Relaxed structures: TiZr2TaSe8

In TiZr2TaSe8, one Se atom in 16 (site 1 of 4) was replaced by As, Br or Te. All runs used one cell of 24 atoms, in which the atoms and the lattice relaxed.

TiZr2TaSe8 (C2/m), relaxed in HSE06+D3(BJ) (our DFT code):
{"group": "C2/m", "cell": {"a": 24.446, "b": 3.578, "c": 6.205, "beta": 104.64}, "sites": [["Se", "4i", 0.0642, 0.5, 0.2286], ["Se", "4i", 0.0655, 0, 0.7356], ["Se", "4i", 0.1805, 0, 0.5138], ["Se", "4i", 0.1808, 0.5, 0.0146], ["Ta", "2d", 0, 0.5, 0.5], ["Ti", "2a", 0, 0, 0], ["Zr", "4i", 0.2499, 0.5, 0.7498]]}

TiZr2TaSe8 (started in C2/m), relaxed in optB88-vdW (CP2K):
{"group": "P-1", "cell": {"a": 3.674, "b": 6.367, "c": 13.005, "alpha": 104.06, "beta": 98.11, "gamma": 90.0}, "sites": [["Se", "2i", 0.0625, 0.7298, 0.1249], ["Se", "2i", 0.1842, 0.5176, 0.3681], ["Se", "2i", 0.3157, 0.9819, 0.6316], ["Se", "2i", 0.4388, 0.7727, 0.8775], ["Ta", "1e", 0.5, 0.5, 0], ["Ti", "1a", 0, 0, 0], ["Zr", "2i", 0.2501, 0.2502, 0.5002]]}

As substituting for Se (site 1 of 4) in TiZr2TaSe8 (C2/m), 1 in 16, relaxed in r2SCAN+D3(BJ) (our DFT code):
24
Lattice="0.0001 -7.3201 -0.0001 1.5793 3.66 -6.1328 11.0523 1.8299 6.1239" pbc="T T T"
Se 2.767 -1.812 -4.738
Se 2.767 1.812 -4.738
Se 5.415 0.004 -2.961
Se 5.412 3.656 -2.96
Se 1.973 0 -1.653
Se 2.008 -3.66 -1.647
Zr 6.718 -1.83 -1.536
Zr 6.733 1.83 -1.532
Se 8.034 -3.655 -0.107
Se 8.033 -0.006 -0.105
Ti 0.012 0.001 -0.023
Ti 12.592 1.83 0.014
Se 4.623 -1.829 0.106
Se 4.63 1.829 0.102
Zr 5.93 -3.66 1.533
Zr 5.931 0 1.532
As 10.597 -1.83 1.658
Se 10.627 1.83 1.651
Se 7.24 -5.49 2.96
Ta 11.817 -3.575 3.016
Se 7.25 -1.83 2.954
Ta 11.817 -0.086 3.016
Se 9.852 -3.668 4.737
Se 9.853 0.007 4.737

As substituting for Se (site 1 of 4) in TiZr2TaSe8 (C2/m), 1 in 16, relaxed in rVV10 (our DFT code):
24
Lattice="0.0002 -7.4038 -0.0001 1.5978 3.7018 -6.1999 11.1095 1.8508 6.1724" pbc="T T T"
Se 2.815 -1.83 -4.787
Se 2.814 1.83 -4.787
Se 5.429 0.004 -3.007
Se 5.425 3.697 -3.005
Se 2.053 -3.702 -1.663
Se 2.017 0 -1.658
Zr 6.757 -1.852 -1.564
Zr 6.774 1.852 -1.558
Se 8.101 -3.696 -0.115
Se 8.1 -0.006 -0.112
Ti 0.039 0 -0.05
Ti 12.667 1.85 0.014
Se 4.628 -1.849 0.095
Se 4.635 1.849 0.09
Zr 5.961 -3.702 1.542
Zr 5.963 0.001 1.538
Se 10.671 1.851 1.642
As 10.617 -1.851 1.658
Se 7.297 -5.553 2.986
Ta 11.881 -3.601 3.03
Se 7.309 -1.852 2.979
Ta 11.881 -0.101 3.031
Se 9.883 -3.717 4.771
Se 9.883 0.015 4.771

As substituting for Se (site 1 of 4) in TiZr2TaSe8 (C2/m), 1 in 16, relaxed in HSE06+D3(BJ) (our DFT code):
24
Lattice="-0.0001 -7.1727 -0.0002 1.5474 3.5862 -6.0099 10.6186 1.7935 5.9474" pbc="T T T"
Se 2.755 -1.772 -4.644
Se 2.753 1.772 -4.644
Se 5.156 0.006 -2.942
Se 5.153 3.581 -2.939
Se 2.008 -3.587 -1.599
Se 1.969 0 -1.597
Zr 6.476 -1.794 -1.535
Zr 6.499 1.794 -1.526
Se 7.814 -3.577 -0.12
Se 7.813 -0.01 -0.117
Ti 0.01 0 -0.022
Ti 12.132 1.793 -0.035
Se 4.38 -1.791 0.066
Se 4.39 1.791 0.059
Zr 5.705 -3.586 1.477
Zr 5.707 0 1.473
Se 10.164 1.793 1.535
As 10.108 -1.793 1.558
Se 7.034 -5.379 2.885
Ta 11.366 -3.504 2.905
Se 7.052 -1.794 2.874
Ta 11.367 -0.081 2.906
Se 9.398 -3.599 4.589
Se 9.399 0.013 4.588

As substituting for Se (site 1 of 4) in TiZr2TaSe8 (C2/m), 1 in 16, relaxed in optB88-vdW (CP2K):
24
Lattice="-0.0009 -7.3619 -0.0002 1.587 3.681 -6.1681 11.2219 1.842 6.1901" pbc="T T T"
Se 2.798 -1.821 -4.76
Se 2.798 1.821 -4.76
Se 5.486 0.005 -2.965
Se 5.484 3.679 -2.965
Se 2.036 -3.681 -1.653
Se 2.004 0.001 -1.655
Zr 6.806 -1.84 -1.531
Zr 6.82 1.842 -1.528
Se 8.139 -3.675 -0.091
Se 8.139 -0.004 -0.09
Ti 0.022 0.001 -0.031
Se 4.691 -1.838 0.119
Se 4.697 1.841 0.117
Ti 12.768 1.842 0.05
Zr 6.015 -3.68 1.556
Zr 6.017 0.002 1.555
As 10.74 -1.839 1.697
Se 10.78 1.842 1.687
Se 7.342 -5.521 2.993
Se 7.352 -1.839 2.989
Ta 11.992 -3.595 3.066
Ta 11.992 -0.087 3.068
Se 9.999 -3.689 4.792
Se 10.001 0.012 4.791

Br substituting for Se (site 1 of 4) in TiZr2TaSe8 (C2/m), 1 in 16, relaxed in r2SCAN+D3(BJ) (our DFT code):
24
Lattice="0.0003 -7.3477 0.0001 1.553 3.6738 -6.1822 11.1545 1.8364 6.2458" pbc="T T T"
Se 2.704 -1.821 -4.762
Se 2.703 1.821 -4.762
Ta 0.783 -1.47 -3.063
Ta 0.782 1.469 -3.063
Se 5.419 0.001 -2.94
Se 5.415 3.672 -2.94
Se 1.91 -3.674 -1.773
Zr 6.718 -1.838 -1.513
Se 2.136 0 -1.494
Zr 6.721 1.838 -1.51
Ti 0.145 -3.674 -0.11
Se 8.033 -3.671 -0.091
Ti 0.029 0 -0.075
Se 8.028 -0.003 -0.091
Se 4.648 -1.845 0.163
Se 4.648 1.845 0.165
Zr 5.965 -3.674 1.586
Zr 5.952 0 1.581
Se 10.61 1.836 1.618
Br 10.761 -1.838 1.792
Se 7.265 -5.514 3.012
Se 7.263 -1.834 3.017
Se 9.996 -3.689 4.854
Se 9.996 0.013 4.854

Br substituting for Se (site 1 of 4) in TiZr2TaSe8 (C2/m), 1 in 16, relaxed in rVV10 (our DFT code):
24
Lattice="0.0004 -7.4389 0.0001 1.5679 3.7194 -6.2436 11.1844 1.859 6.2884" pbc="T T T"
Se 2.743 -1.85 -4.802
Se 2.743 1.85 -4.802
Ta 0.786 -1.491 -3.09
Ta 0.786 1.49 -3.09
Se 5.421 0.001 -2.983
Se 5.416 3.717 -2.984
Se 1.944 -3.72 -1.78
Zr 6.745 -1.861 -1.538
Se 2.175 0 -1.508
Zr 6.748 1.86 -1.537
Ti 0.153 -3.72 -0.103
Se 8.088 -3.716 -0.102
Se 8.083 -0.004 -0.102
Se 4.643 -1.87 0.154
Se 4.643 1.869 0.157
Zr 5.992 -3.72 1.592
Zr 5.974 0.001 1.587
Se 10.617 1.858 1.612
Br 10.769 -1.861 1.781
Se 7.314 -5.583 3.034
Se 7.311 -1.856 3.041
Se 9.994 -3.728 4.878
Se 9.994 0.006 4.878
Ti 11.201 1.859 6.201

Br substituting for Se (site 1 of 4) in TiZr2TaSe8 (C2/m), 1 in 16, relaxed in HSE06+D3(BJ) (our DFT code):
24
Lattice="0.0004 -7.2143 0.0001 1.527 3.6071 -6.0648 10.7217 1.8028 6.0653" pbc="T T T"
Se 2.703 -1.788 -4.678
Se 2.702 1.788 -4.678
Ta 0.774 -1.458 -3.006
Ta 0.773 1.457 -3.006
Se 5.168 0.002 -2.93
Se 5.16 3.604 -2.931
Se 1.904 -3.607 -1.723
Zr 6.478 -1.805 -1.52
Zr 6.484 1.805 -1.515
Se 2.127 0 -1.449
Ti 0.108 -3.608 -0.092
Se 7.812 -3.602 -0.115
Ti 0.037 0 -0.072
Se 7.805 -0.005 -0.115
Se 4.411 -1.817 0.118
Se 4.412 1.816 0.12
Zr 5.749 -3.607 1.526
Zr 5.728 0 1.517
Se 10.162 1.802 1.504
Br 10.328 -1.804 1.705
Se 7.061 -5.416 2.933
Se 7.057 -1.798 2.942
Se 9.537 -3.626 4.705
Se 9.538 0.017 4.705

Br substituting for Se (site 1 of 4) in TiZr2TaSe8 (C2/m), 1 in 16, relaxed in optB88-vdW (CP2K):
24
Lattice="-0.0013 -7.3914 -0.0001 1.559 3.6959 -6.2133 11.306 1.8499 6.3059" pbc="T T T"
Se 2.73 -1.836 -4.779
Se 2.731 1.836 -4.779
Ta 0.784 -1.482 -3.079
Ta 0.784 1.484 -3.079
Se 5.481 0.003 -2.942
Se 5.478 3.696 -2.941
Se 1.935 -3.695 -1.776
Zr 6.797 -1.847 -1.504
Se 2.166 0.001 -1.506
Zr 6.801 1.849 -1.502
Ti 0.148 -3.696 -0.109
Se 8.13 -3.692 -0.074
Ti 0.028 0 -0.085
Se 8.126 -0.003 -0.074
Se 4.707 -1.856 0.179
Se 4.708 1.858 0.181
Zr 6.044 -3.695 1.611
Zr 6.029 0.001 1.605
Se 10.742 1.85 1.653
Br 10.884 -1.845 1.819
Se 7.359 -5.546 3.045
Se 7.357 -1.844 3.05
Se 10.122 -3.705 4.899
Se 10.124 0.014 4.899

Te substituting for Se (site 1 of 4) in TiZr2TaSe8 (C2/m), 1 in 16, relaxed in r2SCAN+D3(BJ) (our DFT code):
24
Lattice="-0.0002 -7.3289 0 1.5823 3.6645 -6.1509 11.2227 1.8325 6.1807" pbc="T T T"
Se 2.801 -1.838 -4.738
Se 2.803 1.839 -4.738
Ta 0.839 -1.786 -3.043
Se 5.463 -0.005 -2.965
Ta 0.84 1.786 -3.043
Se 5.463 3.67 -2.964
Se 2.041 -3.664 -1.661
Se 2.085 0 -1.635
Zr 6.776 -1.832 -1.53
Zr 6.754 1.832 -1.535
Se 8.075 -3.673 -0.107
Se 8.075 0.009 -0.107
Ti 0.058 -3.664 0.012
Ti 0.065 0 -0.029
Se 4.683 -1.833 0.12
Se 4.672 1.833 0.122
Zr 5.986 -3.665 1.548
Zr 5.985 0.001 1.548
Te 10.608 -1.832 1.635
Se 10.835 1.833 1.695
Se 7.299 -5.497 2.979
Se 7.284 -1.832 2.984
Se 10.071 -3.659 4.8
Se 10.07 -0.005 4.8

Te substituting for Se (site 1 of 4) in TiZr2TaSe8 (C2/m), 1 in 16, relaxed in rVV10 (our DFT code):
24
Lattice="-0.0001 -7.4147 0 1.6009 3.7074 -6.2209 11.2731 1.8538 6.2299" pbc="T T T"
Se 2.846 -1.861 -4.791
Se 2.847 1.861 -4.791
Ta 0.849 -1.805 -3.076
Ta 0.85 1.805 -3.076
Se 5.476 -0.006 -3.013
Se 5.476 3.713 -3.012
Se 2.078 -3.707 -1.674
Zr 6.816 -1.854 -1.559
Se 2.123 0 -1.647
Zr 6.789 1.854 -1.565
Se 8.14 -3.718 -0.118
Se 8.139 0.011 -0.118
Ti 0.059 -3.707 0.012
Ti 0.066 0 -0.032
Se 4.689 -1.855 0.109
Se 4.676 1.855 0.112
Zr 6.019 -3.708 1.556
Te 10.641 -1.854 1.627
Zr 6.016 0 1.556
Se 10.864 1.854 1.688
Se 7.357 -5.562 3.006
Se 7.339 -1.853 3.013
Se 10.093 -3.701 4.832
Se 10.092 -0.005 4.832

Te substituting for Se (site 1 of 4) in TiZr2TaSe8 (C2/m), 1 in 16, relaxed in HSE06+D3(BJ) (our DFT code):
24
Lattice="-0.0003 -7.1786 -0.0001 1.5473 3.5893 -6.0283 10.7669 1.7951 6.0042" pbc="T T T"
Se 2.781 -1.797 -4.647
Se 2.783 1.797 -4.647
Ta 0.814 -1.749 -2.984
Ta 0.815 1.75 -2.984
Se 5.194 -0.006 -2.946
Se 5.193 3.596 -2.944
Se 2.034 -3.589 -1.602
Se 2.076 -0.001 -1.577
Zr 6.528 -1.795 -1.526
Zr 6.502 1.795 -1.532
Se 7.846 -3.6 -0.123
Se 7.845 0.011 -0.122
Ti 0.044 -3.589 0.01
Ti 0.059 0 -0.029
Se 4.436 -1.796 0.082
Se 4.422 1.797 0.085
Zr 5.758 -3.59 1.493
Te 10.13 -1.794 1.532
Zr 5.755 0.001 1.492
Se 10.337 1.796 1.58
Se 7.092 -5.384 2.907
Se 7.075 -1.794 2.914
Se 9.585 -3.585 4.648
Se 9.584 -0.003 4.648

Te substituting for Se (site 1 of 4) in TiZr2TaSe8 (C2/m), 1 in 16, relaxed in optB88-vdW (CP2K):
24
Lattice="-0.0013 -7.3799 0 1.5917 3.6903 -6.1903 11.3848 1.8469 6.2458" pbc="T T T"
Se 2.833 -1.853 -4.766
Se 2.835 1.852 -4.766
Ta 0.851 -1.795 -3.06
Ta 0.854 1.794 -3.059
Se 5.53 -0.004 -2.973
Se 5.531 3.698 -2.972
Se 2.069 -3.69 -1.67
Se 2.115 -0.001 -1.642
Zr 6.86 -1.843 -1.527
Zr 6.833 1.847 -1.534
Se 8.172 -3.7 -0.096
Se 8.173 0.012 -0.096
Ti 0.06 -3.691 0.01
Ti 0.066 0 -0.029
Se 4.748 -1.845 0.132
Se 4.735 1.848 0.136
Zr 6.067 -3.689 1.571
Zr 6.065 0.002 1.571
Te 10.755 -1.843 1.667
Se 10.985 1.847 1.733
Se 7.394 -5.534 3.012
Se 7.376 -1.843 3.02
Se 10.216 -3.683 4.85
Se 10.217 -0.004 4.851
